Relaxed structures: Cd2Zn2S3Te

In Cd2Zn2S3Te, every Cd atom was replaced by Mg, Hg or Pb. Each began in the structure of Cd2Zn2S3Te, and the atoms and the lattice relaxed within its symmetry.

Hg2Zn2S3Te (P3m1), held on the lattice of Cd2Zn2S3Te, relaxed in PBE (VASP):
{"group": "P3m1", "cell": {"a": 4.12, "c": 13.779}, "sites": [["Hg", "1a", 0, 0, 0.481], ["Hg", "1b", "1/3", "2/3", 0.733], ["S", "1a", 0, 0, 0.2943], ["S", "1b", "1/3", "2/3", 0.551], ["S", "1c", "2/3", "1/3", 0.0762], ["Te", "1a", 0, 0, 0.8374], ["Zn", "1a", 0, 0, 0.0301], ["Zn", "1c", "2/3", "1/3", 0.2472]]}
